Crystal record: TiRhPt (P63/mmc)

The starting structure is a calculated one from the Alexandria database (agm003610885).

Method
The geometry is from r2SCAN (our DFT code, 500 eV cutoff) under symmetry constraints. Values from the hybrid HSE06 (our DFT code) follow a separate relaxation.

Computing times, on virtual CPUs of a shared AMD EPYC server
Method | k-points | One run
r2SCAN (our DFT code) | 9×9×7 | 39 s on 1 CPU
OFR2 (VASP) | 9×9×7 | not given
revTPSS (VASP) | 9×9×7 | not given
HSE12s (our DFT code) | 7×7×6 | 25 s on 4 CPUs
HSE06 (our DFT code) | 7×7×6 | 25 s on 4 CPUs
PBEsol+DMFT (w2dynamics) | 16×16×10 | not given
One run is the wall time to compute the 6-atom cell from scratch, at fixed geometry with those k-points, plus any analysis of its bands, orbitals and charges, which differs between methods. DMFT's k-points and times are for primitive cells, which can have fewer atoms, and one run covers its bands and all the iterations of its loop.

The plasma energy is the unscreened one, from the bands' slopes on the Fermi surface, which was sampled on a fine grid of its own, and not on the k-mesh. It is not the plasmon's energy, which is shifted by transitions between bands. Among metals that have been measured, Drude fits to optical data mostly come within 10% of such values for simple and noble metals. They are up to about 40% lower for transition metals and their compounds, and lower still for strongly correlated ones. The mean over directions is a root mean square. Spin-orbit coupling can matter with Pt: in tests on metals with 5d elements, it lowered the plasma energy by 5% typically and 17% at most. The resistivity is only the part that phonons cause in a perfect, ordered crystal, by the Boltzmann equation with harmonic phonons and no thermal expansion. In tests, half of 74 compounds measured 1.1 to 2 times r2SCAN's value, or 1.2 to 2.1 times PBEsol's, in part from their defects. A quarter measured more, carbides often several times as much, and a few about a third less than was computed. Spin-orbit coupling is left out, and can matter with Pt: in tests with Ta, W, Re, Ir and Pt, leaving it out put the resistivity 4 to 36% low. The mean over directions is the inverse of the mean conductivity, and is near a polycrystal's value. HSE06 tends to make a metal's bands too wide and its moments too large, so a GGA is often nearer to measurement.

Structure
The crystal is hexagonal, P63/mmc (No. 194), with a = 4.337 Å, c = 5.427 Å. Its sites are Ti 2c (1/3, 2/3, 1/4); Rh 2d (2/3, 1/3, 1/4); Pt 2a (0, 0, 0).

Stability
At 0 K, r2SCAN finds no imaginary vibration in a supercell of 192 atoms, though the machine-learned potential PET-MAD-S 1.6 finds it unstable, with imaginary vibration in a supercell of 48 atoms (down to 44i cm⁻¹).

Properties
Method | Formation energy (eV/atom) | Volume per atom (Å³) | Resistivity from phonons at 300 K (mean over directions), in μΩ cm | Drude plasma energy (mean over directions), in eV
r2SCAN | −0.868 | 14.73 | 44.5 | 3.58
HSE06 | −0.979 | 14.59 | n/a | n/a

It has no band gap in r2SCAN, and the states at the Fermi level are mainly Ti d and Rh d. It has none in HSE12s or HSE06 either. Dynamical mean-field theory (PBEsol+DMFT in w2dynamics; U = 4.5 eV and J = 0.67 eV on Rh d; U = 3.7 eV and J = 0.57 eV on Ti d) describes the paramagnet at 600 K. Such results depend on U and J. The paramagnet is a Fermi liquid. It has a mass enhancement of 1.1 and no large unscreened d moment.